Crystal record: Cr2S3Se (P3m1)

The starting structure is a calculated one from the Open Quantum Materials Database.

VASP relaxed the cell in r2SCAN+D3(BJ), with PBE PAW potentials (S, Cr, Se), a 450 eV cutoff, Gaussian smearing of 0.02 eV. That geometry also served for the hybrid HSE06+D3(BJ) (VASP). A copy was also relaxed with rev-vdW-DF2 (VASP) and the machine-learned potential PET-OMat-S+D3(BJ).

Computing times, on virtual CPUs of a shared Intel Xeon server
Method | k-points | One run
r2SCAN+D3(BJ) (VASP) | 9×9×2 | not given
r2SCAN+D3(BJ) (GPAW) | 9×9×2 | 1.8 min on 2 CPUs
rev-vdW-DF2 (VASP) | 9×9×2 | not given
r2SCAN+rVV10 (VASP) | 9×9×2 | not given
rMGGAC (VASP) | 9×9×2 | not given
HSE06+D3(BJ) (VASP) | 5×5×1 | not given
HSE12 (VASP) | 5×5×1 | not given
PET-OMat-S+D3(BJ) | n/a | under 1 s on 1 CPU
PBEsol+DMFT (w2dynamics) | 16×16×4 | not given
One run is the wall time to compute the 6-atom cell from scratch, at fixed geometry with those k-points, plus any analysis of its bands, orbitals and charges, which differs between methods. DMFT's k-points and times are for primitive cells, which can have fewer atoms, and one run covers its bands and all the iterations of its loop.

The properties listed below are for a state with no moment on Cr. The formation energy's elemental references include the S8 molecule.

data_Cr2S3Se
_symmetry_space_group_name_H-M 'P3m1'
_symmetry_Int_Tables_number 156
_cell_length_a 3.074
_cell_length_b 3.074
_cell_length_c 12.376
_cell_angle_alpha 90
_cell_angle_beta 90
_cell_angle_gamma 120
loop_
_atom_site_label
_atom_site_fract_x
_atom_site_fract_y
_atom_site_fract_z
S1 0.3333 0.6667 0.3754
S2 0.6667 0.3333 0.1213
S3 0.6667 0.3333 0.888
Cr1 0 0 0.0046
Cr2 0 0 0.4904
Se1 0.3333 0.6667 0.6203

Method | Band gap (eV) | Formation energy (eV/atom) | Volume per atom (Å³) | Bulk modulus (GPa)
r2SCAN+D3(BJ) | 0.24 | −0.631 | 16.87 | n/a
HSE06+D3(BJ) | 0.65 | n/a | n/a | n/a
rev-vdW-DF2 | 0.24 | −0.733 | 16.84 | n/a
PET-OMat-S+D3(BJ) | n/a | −0.734 | 15.96 | 56

Dynamical mean-field theory (PBEsol+DMFT in w2dynamics; U = 4.5 eV and J = 0.7 eV on Cr d; a static U of 3 eV on S p and 3 eV on Se p) describes the paramagnet at 600 K. Such results depend on U and J, and a gap is typically 0.6 eV off. The paramagnet is an insulator, whose states are 76% Cr d just below the gap and 78% just above. It has a gap of about 0.2 eV and no large unscreened d moment.

At 0 K, PET-OMat-S+D3(BJ) finds no imaginary vibration in a supercell of 24 atoms.